Computed properties of NbVW2Ge4Si4 (Pmmm)

NbVW2Ge4Si4 was built from VWGe2Si2 (Cmmm; itself made from WSi2 by substitution) by making a 1 + 1 superlattice of V and Nb (100) planes (on the ordered crystal's own axes).

We optimised the atoms and lattice with plane-wave PBE in VASP, keeping the symmetry. For comparison we relaxed it with the machine-learned potential PET-OMat-S.

Computing times, on virtual CPUs of a shared server
Method | k-points | One run
PBE (VASP) | 6×6×4 | not given
SCAN (GPAW) | 6×6×4 | 4.6 min on 8 CPUs
PET-OMat-S | n/a | under 1 s on 1 CPU
One run is the wall time to compute the 12-atom cell from scratch, at fixed geometry with those k-points, plus any analysis of its bands, orbitals and charges, which differs between methods.

The density of states is a broadened average over interpolated bands, and can be 20% or more from the value at the Fermi level itself.

The crystal is orthorhombic (Pmmm). Its primitive cell in POSCAR format:
NbVW2Ge4Si4
1.0
0 0 -4.6407
0 -4.6518 0
-8.1359 0 0
Si Nb V Ge W
4 1 1 4 2
Direct
0 0.5 0.8364
0.5 0.5 0.3421
0 0.5 0.1636
0.5 0.5 0.6579
0 0 0
0.5 0 0.5
0 0 0.3361
0.5 0 0.8274
0 0 0.6639
0.5 0 0.1726
0 0.5 0.5
0.5 0.5 0

Property | PBE | PET-OMat-S
Formation energy (eV/atom) | −0.210 | −0.198
Volume per atom (Å³) | 14.64 | 14.65
Bulk modulus (GPa) | n/a | 169
Density of states within 0.4 eV of E_F (states/eV per atom) | 0.32 | n/a

It has no band gap in PBE, and the states at the Fermi level are mainly V d and W d.

At 0 K, PET-OMat-S finds no imaginary vibration in a supercell of 48 atoms.